Relaxed structures: NiAl2

A uniaxial stress strained NiAl2 along [0001]. Positive strain is tensile. The atoms and the rest of the lattice relaxed, so that the only stress is the imposed one.

NiAl2 (P-3m1), -0.8% uniaxial strain along [0001], relaxed in PBEsol (VASP):
{"group": "P-3m1", "cell": {"a": 2.786, "c": 5.999}, "sites": [["Al", "2d", "1/3", "2/3", 0.6929], ["Ni", "1a", 0, 0, 0]]}

NiAl2 (P-3m1), -1.6% uniaxial strain along [0001], relaxed in PBEsol (VASP):
{"group": "P-3m1", "cell": {"a": 2.792, "c": 5.95}, "sites": [["Al", "2d", "1/3", "2/3", 0.6926], ["Ni", "1a", 0, 0, 0]]}

NiAl2 (P-3m1), -2.4% uniaxial strain along [0001], relaxed in PBEsol (VASP):
{"group": "P-3m1", "cell": {"a": 2.798, "c": 5.902}, "sites": [["Al", "2d", "1/3", "2/3", 0.6924], ["Ni", "1a", 0, 0, 0]]}

NiAl2 (P-3m1), -2.4% uniaxial strain along [0001], other dimensions held, relaxed in PBEsol (VASP):
{"group": "P-3m1", "cell": {"a": 2.781, "c": 5.902}, "sites": [["Al", "2d", "1/3", "2/3", 0.692], ["Ni", "1a", 0, 0, 0]]}
